Monoclinic Ca10ZnCdO12 from first principles

This crystal was derived from Mg5ZnO6 (P2/m; itself made from MgO by substitution) by replacing Mg by Ca, then replacing 50% of the Zn by Cd in an ordered pattern.

Method
We optimised the atoms and lattice with plane-wave r2SCAN in VASP, keeping the symmetry. We then ran the hybrid HSE06@PBE (GPAW) on the result. For comparison we relaxed it with PBE (VASP).

Computing times, on virtual CPUs of a shared server
Method | k-points | One run
r2SCAN (VASP) | 4×4×4 | not given
r2SCAN (GPAW) | 4×4×4 | 35 min on 8 CPUs
PBE (VASP) | 4×4×4 | not given
mBJ (VASP) | 4×4×4 | not given
HSE06@PBE (GPAW) | 2×2×2 | 8.6 min on 8 CPUs
One run is the wall time to compute the 24-atom cell from scratch, at fixed geometry with those k-points, plus any analysis of its bands, orbitals and charges, which differs between methods.

Properties
Property | r2SCAN | HSE06@PBE | PBE
Band gap (eV) | 3.78 | 4.75 | 3.02
Formation energy (eV/atom) | −2.922 | n/a | −2.654
Volume per atom (Å³) | 13.46 | n/a | 13.77
Harmonic-mean electron mass (m_e) | 0.451 | n/a | 0.424

In r2SCAN the gap is indirect; the valence edge is mainly O p. mBJ in the program VASP disagrees on the harmonic-mean electron mass, giving 0.625 m_e.

Stability
At 0 K, the machine-learned potential MACE-MPA-0 finds it unstable, with imaginary vibration at the zone centre (down to 65i cm⁻¹).

Structure
data_Ca10ZnCdO12
_symmetry_space_group_name_H-M 'C2/m'
_symmetry_Int_Tables_number 12
_cell_length_a 11.67
_cell_length_b 6.741
_cell_length_c 10.047
_cell_angle_alpha 90
_cell_angle_beta 125.14
_cell_angle_gamma 90
loop_
_atom_site_label
_atom_site_fract_x
_atom_site_fract_y
_atom_site_fract_z
O1 0.7523 0 0.0028
O2 0.2539 0 0.6692
O3 0.2527 0 0.3365
O4 0 0.2471 0
O5 0.0003 0.2601 0.3402
Ca1 0.0003 0 0.8315
Ca2 0.4984 0 0.1672
Ca3 0.2531 0.2484 0.172
Ca4 0.25 0.25 0.5
Cd1 0 0 0.5
Zn1 0 0.5 0.5